Relaxed structures: LaAgSb2

Biaxial strain was applied to LaAgSb2 in the (100) plane. Positive strain is tensile. The atoms and the rest of the lattice relaxed, so that the only stress is the imposed one.

LaAgSb2 (P4/nmm), -2.4% biaxial strain in the (100) plane, relaxed in r2SCAN (VASP):
{"group": "Pmmn", "origin": 2, "cell": {"a": 4.299, "b": 4.486, "c": 10.795}, "sites": [["Ag", "2a", 0.25, 0.25, 0.0023], ["La", "2b", 0.25, 0.75, 0.7395], ["Sb", "2a", 0.25, 0.25, 0.5015], ["Sb", "2b", 0.25, 0.75, 0.1695]]}

LaAgSb2 (P4/nmm), -2.4% biaxial strain in the (100) plane, relaxed in PBEsol (VASP):
{"group": "Pmmn", "origin": 2, "cell": {"a": 4.273, "b": 4.466, "c": 10.391}, "sites": [["Ag", "2a", 0.25, 0.25, 0.0021], ["La", "2b", 0.25, 0.75, 0.7426], ["Sb", "2a", 0.25, 0.25, 0.5018], ["Sb", "2b", 0.25, 0.75, 0.1733]]}

LaAgSb2 (P4/nmm), -1.2% biaxial strain in the (100) plane, relaxed in r2SCAN (VASP):
{"group": "Pmmn", "origin": 2, "cell": {"a": 4.352, "b": 4.444, "c": 10.928}, "sites": [["Ag", "2a", 0.25, 0.25, 0.0012], ["La", "2b", 0.25, 0.75, 0.7388], ["Sb", "2a", 0.25, 0.25, 0.5007], ["Sb", "2b", 0.25, 0.75, 0.1685]]}

LaAgSb2 (P4/nmm), -1.2% biaxial strain in the (100) plane, relaxed in PBEsol (VASP):
{"group": "Pmmn", "origin": 2, "cell": {"a": 4.325, "b": 4.42, "c": 10.519}, "sites": [["Ag", "2a", 0.25, 0.25, 0.0011], ["La", "2b", 0.25, 0.75, 0.742], ["Sb", "2a", 0.25, 0.25, 0.5009], ["Sb", "2b", 0.25, 0.75, 0.1718]]}

LaAgSb2 (P4/nmm), +1.2% biaxial strain in the (100) plane, relaxed in r2SCAN (VASP):
{"group": "Pmmn", "origin": 2, "cell": {"a": 4.366, "b": 4.458, "c": 11.193}, "sites": [["Ag", "2a", 0.25, 0.25, 0.0012], ["La", "2b", 0.25, 0.75, 0.7375], ["Sb", "2a", 0.25, 0.25, 0.5006], ["Sb", "2b", 0.25, 0.75, 0.1667]]}

LaAgSb2 (P4/nmm), +1.2% biaxial strain in the (100) plane, relaxed in PBEsol (VASP):
{"group": "Pmmn", "origin": 2, "cell": {"a": 4.337, "b": 4.43, "c": 10.775}, "sites": [["Ag", "2a", 0.25, 0.25, 0.0012], ["La", "2b", 0.25, 0.75, 0.7409], ["Sb", "2a", 0.25, 0.25, 0.5009], ["Sb", "2b", 0.25, 0.75, 0.1694]]}

LaAgSb2 (P4/nmm), +2.4% biaxial strain in the (100) plane, relaxed in r2SCAN (VASP):
{"group": "Pmmn", "origin": 2, "cell": {"a": 4.326, "b": 4.511, "c": 11.326}, "sites": [["Ag", "2a", 0.25, 0.25, 0.0024], ["La", "2b", 0.25, 0.75, 0.7368], ["Sb", "2a", 0.25, 0.25, 0.5011], ["Sb", "2b", 0.25, 0.75, 0.1659]]}

LaAgSb2 (P4/nmm), +2.4% biaxial strain in the (100) plane, relaxed in PBEsol (VASP):
{"group": "Pmmn", "origin": 2, "cell": {"a": 4.295, "b": 4.483, "c": 10.903}, "sites": [["Ag", "2a", 0.25, 0.25, 0.0024], ["La", "2b", 0.25, 0.75, 0.7403], ["Sb", "2a", 0.25, 0.25, 0.5017], ["Sb", "2b", 0.25, 0.75, 0.1684]]}

LaAgSb2 (P4/nmm), +2.4% biaxial strain in the (100) plane, other dimensions held, relaxed in r2SCAN (VASP):
{"group": "Pmmn", "origin": 2, "cell": {"a": 4.405, "b": 4.511, "c": 11.326}, "sites": [["Ag", "2a", 0.25, 0.25, 0.0013], ["La", "2b", 0.25, 0.75, 0.7375], ["Sb", "2a", 0.25, 0.25, 0.5005], ["Sb", "2b", 0.25, 0.75, 0.1652]]}

LaAgSb2 (P4/nmm), +2.4% biaxial strain in the (100) plane, other dimensions held, relaxed in PBEsol (VASP):
{"group": "Pmmn", "origin": 2, "cell": {"a": 4.378, "b": 4.483, "c": 10.903}, "sites": [["Ag", "2a", 0.25, 0.25, 0.0012], ["La", "2b", 0.25, 0.75, 0.7411], ["Sb", "2a", 0.25, 0.25, 0.5008], ["Sb", "2b", 0.25, 0.75, 0.1676]]}
